Relaxed structures: SiC

A uniaxial stress strained SiC along [1-100]. Positive strain is tensile. The atoms and the rest of the lattice relaxed, so that the only stress is the imposed one.

SiC (P63mc), -1.6% uniaxial strain along [1-100], relaxed in PBE (VASP):
{"group": "Cmc2_1", "cell": {"a": 3.106, "b": 5.275, "c": 20.265}, "sites": [["C", "4a", 0, 0.0001, 0.9062], ["C", "4a", 0, 0.3269, 0.656], ["C", "4a", 0, 0.3364, 0.2814], ["C", "4a", 0, 0.3366, 0.0312], ["Si", "4a", 0, 0.0014, 0.9998], ["Si", "4a", 0, 0.3284, 0.7498], ["Si", "4a", 0, 0.3351, 0.3749], ["Si", "4a", 0, 0.3379, 0.1247]]}

SiC (P63mc), -0.8% uniaxial strain along [1-100], relaxed in PBE (VASP):
{"group": "Cmc2_1", "cell": {"a": 3.101, "b": 5.318, "c": 20.254}, "sites": [["C", "4a", 0, 0, 0.9062], ["C", "4a", 0, 0.3302, 0.6559], ["C", "4a", 0, 0.3348, 0.2813], ["C", "4a", 0, 0.3349, 0.0311], ["Si", "4a", 0, 0.0007, 0.9999], ["Si", "4a", 0, 0.331, 0.7499], ["Si", "4a", 0, 0.3342, 0.375], ["Si", "4a", 0, 0.3355, 0.1248]]}

SiC (P63mc), +0.8% uniaxial strain along [1-100], relaxed in PBE (VASP):
{"group": "Cmc2_1", "cell": {"a": 3.09, "b": 5.404, "c": 20.23}, "sites": [["C", "4a", 0, 0, 0.9061], ["C", "4a", 0, 0.3319, 0.531], ["C", "4a", 0, 0.332, 0.7812], ["C", "4a", 0, 0.3362, 0.1558], ["Si", "4a", 0, 0.0006, 0], ["Si", "4a", 0, 0.3313, 0.6249], ["Si", "4a", 0, 0.3326, 0.8751], ["Si", "4a", 0, 0.3355, 0.2499]]}

SiC (P63mc), +1.6% uniaxial strain along [1-100], relaxed in PBE (VASP):
{"group": "Cmc2_1", "cell": {"a": 3.086, "b": 5.447, "c": 20.217}, "sites": [["C", "4a", 0, 0.0001, 0.9061], ["C", "4a", 0, 0.3306, 0.531], ["C", "4a", 0, 0.3307, 0.7812], ["C", "4a", 0, 0.3389, 0.1558], ["Si", "4a", 0, 0.0013, 0], ["Si", "4a", 0, 0.3294, 0.6249], ["Si", "4a", 0, 0.3319, 0.8751], ["Si", "4a", 0, 0.3375, 0.25]]}

SiC (P63mc), +1.6% uniaxial strain along [1-100], other dimensions held, relaxed in PBE (VASP):
{"group": "Cmc2_1", "cell": {"a": 3.095, "b": 5.447, "c": 20.242}, "sites": [["C", "4a", 0, 0.0001, 0.9061], ["C", "4a", 0, 0.3311, 0.531], ["C", "4a", 0, 0.3311, 0.7812], ["C", "4a", 0, 0.3379, 0.1558], ["Si", "4a", 0, 0.001, 0], ["Si", "4a", 0, 0.3301, 0.6249], ["Si", "4a", 0, 0.3322, 0.8751], ["Si", "4a", 0, 0.3368, 0.25]]}
